Relaxed structures: Ca6Cu3Al20Sn

A second Sn atom was put on Al sites at different distances from the first, in Sn-doped Ca2CuAl7. All runs used one cell of 30 atoms, in which the atoms and the lattice relaxed.

Ca6Cu3Al20Sn (Cmm2), relaxed in PBEsol:
{"group": "Cmm2", "cell": {"a": 5.909, "b": 17.706, "c": 11.346}, "sites": [["Al", "2a", 0, 0, 0.391], ["Al", "2a", 0, 0, 0.6155], ["Al", "4c", 0.25, 0.25, 0.2427], ["Al", "4c", 0.25, 0.25, 0.763], ["Al", "4e", 0, 0.1665, 0.0936], ["Al", "4e", 0, 0.3313, 0.3906], ["Al", "4e", 0, 0.3332, 0.6155], ["Al", "8f", 0.2414, 0.0871, 0.2502], ["Al", "8f", 0.248, 0.0841, 0.7618], ["Ca", "2a", 0, 0, 0.9893], ["Ca", "2b", 0, 0.5, 0.5048], ["Ca", "4e", 0, 0.1667, 0.5099], ["Ca", "4e", 0, 0.3315, 0.9918], ["Cu", "2b", 0, 0.5, 0.8743], ["Cu", "4e", 0, 0.1667, 0.8826], ["Sn", "2b", 0, 0.5, 0.0975]]}

Ca6Cu3Al19Sn2 (P1), close pair, relaxed in PBEsol:
30
Lattice="4.1986 -4.2141 -0.0147 -8.4304 -4.2474 -0.0195 -0.0043 -0.0442 -11.3184" pbc="T T T"
Ca -4.271 -8.458 -11.211
Ca -0.01 -4.272 -11.232
Ca -4.188 -4.23 -11.209
Cu -2.122 -6.365 -9.985
Cu -2.113 -2.137 -9.982
Cu -6.337 -6.385 -9.885
Al -0.018 -6.366 -8.662
Al -2.113 -4.254 -8.663
Al -4.207 -6.378 -8.642
Al -6.331 -4.253 -8.648
Al 2.086 -4.273 -8.635
Al -0.034 -2.145 -8.631
Al -4.221 -4.268 -7.005
Al -0.019 -4.262 -6.998
Al -0.004 -0.042 -6.976
Ca -2.133 -6.396 -5.854
Ca -2.12 -2.163 -5.827
Ca 2.104 -2.163 -5.777
Al -8.326 -4.3 -4.451
Al -4.2 -4.269 -4.457
Al -0.155 -4.333 -4.456
Sn 2.074 -4.293 -2.866
Al -4.096 -6.334 -2.846
Al -6.285 -4.11 -2.838
Al -4.26 -2.218 -2.762
Al -0.08 -2.198 -2.847
Al -2.15 -4.235 -2.746
Al -2.115 -6.318 -1.052
Sn -6.326 -6.198 -1.088
Al -2.11 -2.174 -1.046

Ca6Cu3Al19Sn2 (Cmm2), middle pair, relaxed in PBEsol:
{"group": "Cmm2", "cell": {"a": 5.94, "b": 17.865, "c": 11.348}, "sites": [["Al", "2a", 0, 0, 0.3905], ["Al", "2a", 0, 0, 0.6155], ["Al", "2b", 0, 0.5, 0.0926], ["Al", "4c", 0.25, 0.25, 0.2573], ["Al", "4c", 0.25, 0.25, 0.7601], ["Al", "4e", 0, 0.3336, 0.616], ["Al", "4e", 0, 0.3354, 0.3918], ["Al", "8f", 0.2413, 0.4202, 0.2483], ["Al", "8f", 0.2481, 0.4176, 0.7613], ["Ca", "2a", 0, 0, 0.9893], ["Ca", "2b", 0, 0.5, 0.5135], ["Ca", "4e", 0, 0.1665, 0.5095], ["Ca", "4e", 0, 0.3354, 0.986], ["Cu", "2b", 0, 0.5, 0.8814], ["Cu", "4e", 0, 0.1665, 0.8727], ["Sn", "4e", 0, 0.1675, 0.0961]]}

Ca6Cu3Al19Sn2 (P2), far pair, relaxed in PBEsol:
{"group": "P2", "cell": {"a": 5.949, "b": 11.321, "c": 9.424, "beta": 108.25}, "sites": [["Al", "1a", 0, 0.3935, 0], ["Al", "1a", 0, 0.6177, 0], ["Al", "1b", 0, 0.7626, 0.5], ["Al", "1d", 0.5, 0.2423, 0.5], ["Al", "1d", 0.5, 0.7635, 0.5], ["Al", "2e", 0.1604, 0.2499, 0.8357], ["Al", "2e", 0.1637, 0.762, 0.831], ["Al", "2e", 0.1702, 0.0913, 0.3255], ["Al", "2e", 0.3238, 0.2491, 0.1698], ["Al", "2e", 0.3322, 0.7622, 0.1694], ["Al", "2e", 0.3337, 0.6166, 0.6659], ["Al", "2e", 0.3481, 0.3918, 0.6734], ["Ca", "1a", 0, 0.9866, 0], ["Ca", "1c", 0.5, 0.5101, 0], ["Ca", "2e", 0.1651, 0.5133, 0.3341], ["Ca", "2e", 0.3296, 0.9898, 0.6617], ["Cu", "1c", 0.5, 0.8707, 0], ["Cu", "2e", 0.1663, 0.8809, 0.3343], ["Sn", "1b", 0, 0.2454, 0.5], ["Sn", "1c", 0.5, 0.0935, 0]]}
